Trigonal PbSc2RuO6 from first principles

This crystal was modelled from PbBi2SnO6 (R3) by replacing Bi by Sc, then replacing Sn by Ru.

How was it computed?
r2SCAN: meta-GGA DFT (our DFT code), gave the structure
HISS: hybrid DFT (our DFT code), relaxed for itself
PBEsol: plane-wave DFT (our DFT code), relaxed for itself

Computing times, on virtual CPUs of a shared AMD EPYC server
Method | k-points | One run
r2SCAN (our DFT code) | 7×7×7 | 2.3 min on 1 CPU
PBEsol (our DFT code) | 7×7×7 | 88 s on 1 CPU
r2SCAN+rVV10 (our DFT code) | 7×7×7 | 1.9 min on 1 CPU
HISS (our DFT code) | 7×7×7 | 2 min on 8 CPUs
One run is the wall time to compute the 10-atom cell from scratch, at fixed geometry with those k-points, plus any analysis of its bands, orbitals and charges, which differs between methods.

Spin-orbit coupling is left out of the properties listed below, though the crystal holds Pb. HISS is a doubly range-separated hybrid on PBE, with exact exchange only at middle range. Bulk PbSc2RuO6 was computed with parallel spins. At its relaxed geometry under PBEsol, the lower of two antiparallel starts ends within 15 meV per magnetic atom, so the true order is left open.

Where are the atoms?
The crystal is trigonal (R3). Its primitive cell in fractional coordinates:
a, b, c = 5.812, 5.812, 5.812 Å; α, β, γ = 56.24°, 56.24°, 56.24°
O 0.5321 0.2047 0.874
O 0.2047 0.874 0.5321
O 0.874 0.5321 0.2047
O 0.0755 0.4597 0.6157
O 0.4597 0.6157 0.0755
O 0.6157 0.0755 0.4597
Ru 0.4708 0.4708 0.4708
Pb 0.0158 0.0158 0.0158
Sc 0.7931 0.7931 0.7931
Sc 0.2714 0.2714 0.2714

What is known of its stability?
At 0 K, r2SCAN finds it unstable, with imaginary vibration at the zone centre (down to 581i cm⁻¹), though PBEsol finds no imaginary vibration at the zone centre.

What does the calculation predict?
Property | Method and value
Band gap (eV) | r2SCAN gives 0.04, HISS gives 2.26, PBEsol gives 0.00
Formation energy (eV/atom) | r2SCAN gives −2.400, PBEsol gives −2.219
Spin moment per atom (μB) | r2SCAN gives 0.20, HISS gives 0.20, PBEsol gives 0.20
Volume per atom (Å³) | r2SCAN gives 12.68, HISS gives 12.53, PBEsol gives 12.48

The r2SCAN gap is so narrow that the bands may be crossed or inverted. The hybrid HSE06 in the program VASP has no result, as it failed a test of convergence.